Tetragonal Zr2AgCd from first principles

This crystal was built from Zr2AuZn (P4/mmm) by replacing Au by Ag, then replacing Zn by Cd.

Our DFT code relaxed the cell in r2SCAN, with our DFT code's soft PAW datasets, plane waves to 500 eV, Gaussian smearing of 0.1 eV. A copy was also relaxed with the hybrid HSE06 (our DFT code), PBEsol (our DFT code) and SOGGA (VASP).

Computing times, on virtual CPUs of a shared AMD EPYC server
Method | k-points | One run
r2SCAN (our DFT code) | 12×12×5 | 32 s on 1 CPU
r2SCAN (VASP) | 12×12×5 | not given
PBEsol (our DFT code) | 12×12×5 | 24 s on 1 CPU
SOGGA (VASP) | 12×12×5 | not given
r2SCAN+SOC (our DFT code) | 12×12×5 | 60 s on 1 CPU
HSE06 (our DFT code) | 10×10×4 | 34 s on 4 CPUs
One run is the wall time to compute the 4-atom cell from scratch, at fixed geometry with those k-points, plus any analysis of its bands, orbitals and charges, which differs between methods.

The Fermi velocity is from interpolated bands, which at times puts it 10 to 20% too low. HSE06 tends to make a metal's bands too wide and its moments too large, so a GGA is often nearer to measurement. SOGGA is a GGA for solids, which keeps the gradient expansion to second order. The density of states is a broadened average over interpolated bands, and can be 20% or more from the value at the Fermi level itself.

The crystal is tetragonal (P4/mmm). Its primitive cell in extended XYZ format, in Å:
4
Lattice="3.0832 0 0 0 3.0832 0 0 0 8.6369" pbc="T T T"
Cd 1.542 1.542 4.318
Zr 0 0 2.087
Zr 0 0 6.55
Ag 1.542 1.542 0

Property | Method and value
Formation energy (eV/atom) | r2SCAN gives −0.062, HSE06 gives −0.010, PBEsol gives −0.109, SOGGA gives −0.102
Volume per atom (Å³) | r2SCAN gives 20.53, HSE06 gives 20.70, PBEsol gives 19.77, SOGGA gives 19.63
Bulk modulus (GPa) | PBEsol gives 107, SOGGA gives 109
Density of states at E_F (states/eV per atom) | r2SCAN gives 1.02, HSE06 gives 0.93, PBEsol gives 0.94, SOGGA gives 0.94
Shear modulus (GPa) | PBEsol gives 36, SOGGA gives 37
Highest phonon at Γ (cm⁻¹) | r2SCAN gives 168, HSE06 gives 161, PBEsol gives 175, SOGGA gives 179
Mean Fermi velocity (10⁵ m/s) | r2SCAN gives 4.0, HSE06 gives 4.2, PBEsol gives 4.2, SOGGA gives 4.2

It has no band gap in r2SCAN, and the states at the Fermi level are mainly Zr d. It has none in HSE06 either. The machine-learned potential SevenNet-l3i5 has no result, as it relaxes the parent to another structure.

At 0 K, r2SCAN finds no imaginary vibration at the zone centre, though HSE06 finds it unstable against strain.